Relaxed structures: InGa2Al2As5

Films of InGa2Al2As5 with (010) faces were cut to different thicknesses. Each has the bulk's composition, and bare surfaces. Indices refer to the conventional cell of the ordered crystal (Cm). The in-plane lattice was held at the bulk's, and all atoms relaxed.

InGa2Al2As5 (Cm), relaxed in PBE (Quantum ESPRESSO):
{"group": "Cm", "cell": {"a": 21.408, "b": 4.12, "c": 5.826, "beta": 105.74}, "sites": [["Al", "2a", 0.0977, 0.5, 0.5987], ["Al", "2a", 0.1968, 0, 0.1955], ["As", "2a", 0.0005, 0.5, 0.756], ["As", "2a", 0.1005, 0, 0.3582], ["As", "2a", 0.1932, 0.5, 0.9527], ["As", "2a", 0.2996, 0, 0.5184], ["As", "2a", 0.406, 0.5, 0.1635], ["Ga", "2a", 0.0027, 0, 0.0046], ["Ga", "2a", 0.4033, 0, 0.4032], ["In", "2a", 0.2996, 0.5, 0.7992]]}

InGa2Al2As5 (Cm), relaxed in LDA (CP2K):
{"group": "Cm", "cell": {"a": 20.968, "b": 4.036, "c": 5.705, "beta": 105.72}, "sites": [["Al", "2a", 0.0974, 0.5, 0.5976], ["Al", "2a", 0.197, 0, 0.1953], ["As", "2a", 0.0002, 0.5, 0.7567], ["As", "2a", 0.1001, 0, 0.3564], ["As", "2a", 0.1933, 0.5, 0.9517], ["As", "2a", 0.2999, 0, 0.5191], ["As", "2a", 0.4062, 0.5, 0.1649], ["Ga", "2a", 0.0024, 0, 0.0041], ["Ga", "2a", 0.4034, 0, 0.404], ["In", "2a", 0.3, 0.5, 0.8003]]}

The (010) surface of InGa2Al2As5 (Cm), 4.1 Å film, relaxed in PBE (Quantum ESPRESSO):
20
Lattice="20.6049 0.0002 0 -0.005 5.8255 0 0 0 15.0601" pbc="T T F"
As 12.214 4.189 6.116
As 16.632 4.197 6.125
As 4.126 3.968 6.334
As 0.051 4.183 6.342
As 8.173 4.191 6.351
In 14.422 3.127 7.13
Ga 10.25 3.157 7.196
Al 18.584 3.176 7.21
Ga 2.036 3.101 7.347
Al 6.203 3.122 7.372
Ga 12.341 0.188 7.713
Al 16.508 0.209 7.688
In 4.122 0.214 7.93
Ga 20.555 0.244 7.864
Al 8.284 0.263 7.85
As 14.431 1.055 8.726
As 10.356 1.27 8.718
As 18.478 1.279 8.709
As 1.914 1.276 8.944
As 6.332 1.284 8.935

The (010) surface of InGa2Al2As5 (Cm), 4.1 Å film, relaxed in LDA (CP2K):
20
Lattice="20.1833 -0.0023 0 -0.0056 5.7048 0 0 0 15.0601" pbc="T T F"
As 11.963 4.099 6.142
As 16.288 4.094 6.147
As 4.034 3.878 6.36
As 0.057 4.098 6.366
As 8.009 4.093 6.37
Ga 10.043 3.095 7.208
In 14.121 3.071 7.156
Al 18.208 3.111 7.228
Ga 1.993 3.044 7.364
Al 6.073 3.061 7.391
Ga 12.087 0.191 7.697
Al 16.167 0.208 7.669
Al 8.12 0.26 7.832
In 4.032 0.22 7.904
Ga 20.138 0.242 7.852
As 14.129 1.025 8.7
As 10.152 1.244 8.694
As 18.104 1.239 8.69
As 1.874 1.248 8.918
As 6.199 1.242 8.913

The (010) surface of InGa2Al2As5 (Cm), 6.2 Å film, relaxed in PBE (Quantum ESPRESSO):
30
Lattice="20.6049 0.0002 0 -0.005 5.8255 0 0 0 17.1201" pbc="T T F"
As 4.124 4.232 6.143
As 0.038 4.412 6.301
As 8.187 4.419 6.323
As 12.199 4.454 6.262
As 16.647 4.459 6.286
In 14.423 3.106 6.806
Ga 2.058 3.111 6.878
Al 6.176 3.137 6.919
Ga 10.215 3.151 6.919
Al 18.622 3.17 6.94
As 14.433 1.074 8.56
As 1.978 1.279 8.56
As 6.275 1.293 8.56
As 10.275 1.265 8.56
As 18.548 1.287 8.56
In 4.127 5.503 8.56
Ga 12.287 5.542 8.56
Al 16.556 5.542 8.56
Al 8.25 5.572 8.56
Ga 20.566 5.573 8.56
Ga 2.058 3.111 10.242
Al 6.176 3.137 10.201
Ga 10.215 3.151 10.201
Al 18.622 3.17 10.18
In 14.423 3.106 10.314
As 0.038 4.412 10.819
As 8.187 4.419 10.797
As 16.647 4.459 10.835
As 12.199 4.454 10.858
As 4.124 4.232 10.977

The (010) surface of InGa2Al2As5 (Cm), 6.2 Å film, relaxed in LDA (CP2K):
30
Lattice="20.1833 -0.0023 0 -0.0056 5.7048 0 0 0 17.1201" pbc="T T F"
As 4.031 4.152 6.189
As 0.045 4.338 6.348
As 11.947 4.371 6.306
As 16.3 4.37 6.326
As 8.03 4.321 6.363
In 14.121 3.044 6.854
Ga 2.014 3.052 6.922
Al 6.047 3.062 6.943
Ga 10.015 3.079 6.956
Al 18.245 3.098 6.959
As 14.13 1.045 8.56
As 10.073 1.233 8.56
As 1.935 1.251 8.56
As 6.145 1.251 8.56
As 18.169 1.254 8.56
In 4.035 5.379 8.56
Al 8.088 5.443 8.56
Ga 12.034 5.421 8.56
Al 16.213 5.42 8.56
Ga 20.141 5.459 8.56
Ga 2.014 3.052 10.198
Al 6.047 3.062 10.177
Ga 10.015 3.079 10.164
Al 18.245 3.098 10.161
In 14.121 3.044 10.267
As 0.045 4.338 10.772
As 8.03 4.321 10.757
As 11.947 4.371 10.814
As 16.3 4.37 10.794
As 4.031 4.152 10.931

The (010) surface of InGa2Al2As5 (Cm), 8.2 Å film, relaxed in PBE (Quantum ESPRESSO):
40
Lattice="20.6049 0.0002 0 -0.005 5.8255 0 0 0 19.1802" pbc="T T F"
As 4.125 4.209 6.181
As 12.178 4.449 6.181
As 16.668 4.454 6.197
As 0.048 4.422 6.323
As 8.175 4.422 6.335
In 14.424 3.196 6.852
Ga 2.054 3.17 7.037
Ga 10.216 3.205 7.002
Al 18.621 3.233 7.032
Al 6.179 3.192 7.076
Ga 12.296 5.666 8.365
Al 16.544 5.654 8.362
As 14.434 1.145 8.503
In 4.122 5.631 8.461
Al 8.26 5.678 8.474
Ga 20.566 5.692 8.479
As 10.286 1.332 8.6
As 18.533 1.351 8.603
As 1.965 1.356 8.695
As 6.292 1.365 8.7
As 12.265 4.269 10.486
As 16.592 4.278 10.481
As 20.586 4.245 10.58
As 8.228 4.263 10.577
In 14.427 2.719 10.719
Ga 10.266 2.779 10.702
Al 18.565 2.765 10.706
As 4.129 4.058 10.677
Al 6.245 2.742 10.818
Ga 1.996 2.753 10.816
Al 8.321 0.32 12.148
Ga 12.359 0.257 12.143
Al 16.484 0.279 12.104
Ga 20.521 0.292 12.178
In 4.124 0.283 12.328
As 18.48 1.509 12.845
As 10.353 1.51 12.857
As 14.429 1.296 12.999
As 1.878 1.536 12.999
As 6.368 1.541 12.983

The (010) surface of InGa2Al2As5 (Cm), 8.2 Å film, relaxed in LDA (CP2K):
40
Lattice="20.1833 -0.0023 0 -0.0056 5.7048 0 0 0 19.1802" pbc="T T F"
As 4.032 4.137 6.249
As 11.925 4.368 6.258
As 16.322 4.355 6.256
As 0.057 4.347 6.394
As 8.015 4.326 6.392
In 14.121 3.135 6.922
Ga 2.015 3.112 7.095
Al 6.048 3.121 7.117
Ga 10.01 3.137 7.058
Al 18.247 3.156 7.07
Ga 12.04 5.545 8.404
Al 16.204 5.528 8.38
As 14.133 1.112 8.522
In 4.033 5.51 8.496
Al 8.094 5.553 8.492
Ga 20.145 5.57 8.512
As 10.08 1.303 8.62
As 18.157 1.313 8.626
As 1.923 1.326 8.709
As 6.162 1.33 8.72
As 12.012 4.178 10.471
As 16.25 4.181 10.461
As 8.062 4.167 10.555
As 20.169 4.154 10.56
Ga 10.056 2.719 10.668
In 14.128 2.656 10.684
Al 18.188 2.7 10.688
As 4.039 3.966 10.658
Ga 1.951 2.694 10.777
Al 6.115 2.677 10.801
Al 8.158 0.305 12.11
Ga 12.109 0.259 12.085
Al 16.142 0.267 12.063
Ga 20.104 0.283 12.123
In 4.032 0.284 12.258
As 10.152 1.493 12.786
As 18.109 1.473 12.788
As 14.127 1.284 12.931
As 1.837 1.517 12.922
As 6.234 1.503 12.925
